Relaxed structures: CuHf2Sb3

In CuHf2Sb3, one Cu atom in 4 was replaced by Mg, Co or Pb. All runs used one cell of 24 atoms, in which the atoms and the lattice relaxed.

Mg substituting for Cu in CuHf2Sb3 (P-4m2), 1 in 4, relaxed in PBE (Quantum ESPRESSO):
{"group": "I-4m2", "cell": {"a": 7.895, "c": 17.168}, "sites": [["Cu", "2b", 0, 0, 0.5], ["Cu", "4f", 0, 0.5, 0.0008], ["Hf", "8i", 0, 0.2527, 0.3673], ["Hf", "8i", 0, 0.261, 0.867], ["Mg", "2a", 0, 0, 0], ["Sb", "8g", 0.243, 0.243, 0.5], ["Sb", "8i", 0, 0.2451, 0.6893], ["Sb", "8i", 0, 0.2464, 0.1864]]}

Co substituting for Cu in CuHf2Sb3 (P-4m2), 1 in 4, relaxed in PBE (Quantum ESPRESSO):
{"group": "I-4m2", "cell": {"a": 7.813, "c": 17.15}, "sites": [["Co", "2a", 0, 0, 0], ["Cu", "2b", 0, 0, 0.5], ["Cu", "4f", 0, 0.5, 0.5014], ["Hf", "8i", 0, 0.2396, 0.8703], ["Hf", "8i", 0, 0.2456, 0.3701], ["Sb", "8g", 0.2433, 0.2433, 0], ["Sb", "8i", 0, 0.254, 0.6878], ["Sb", "8i", 0, 0.2543, 0.191]]}

Pb substituting for Cu in CuHf2Sb3 (P-4m2), 1 in 4, relaxed in PBE (Quantum ESPRESSO):
{"group": "I-4m2", "cell": {"a": 7.91, "c": 17.31}, "sites": [["Cu", "2b", 0, 0, 0.5], ["Cu", "4f", 0, 0.5, 0.5024], ["Hf", "8i", 0, 0.2529, 0.3665], ["Hf", "8i", 0, 0.2543, 0.8682], ["Pb", "2a", 0, 0, 0], ["Sb", "8g", 0.2343, 0.2343, 0.5], ["Sb", "8i", 0, 0.2481, 0.6901], ["Sb", "8i", 0, 0.2481, 0.1891]]}
